Relaxed structures: Pt3Sn

In Pt3Sn, every Pt atom was replaced by Cu or Pd. Each began in the structure of Pt3Sn, and the atoms and the lattice relaxed within its symmetry.

Cu3Sn (Pm-3m), relaxed in PBE (CP2K):
{"group": "Pm-3m", "cell": {"a": 3.908}, "sites": [["Cu", "3c", 0, 0.5, 0.5], ["Sn", "1a", 0, 0, 0]]}

Cu3Sn (Pm-3m), held on the lattice of Pt3Sn, relaxed in PBE (CP2K):
{"group": "Pm-3m", "cell": {"a": 4.074}, "sites": [["Cu", "3c", 0, 0.5, 0.5], ["Sn", "1a", 0, 0, 0]]}
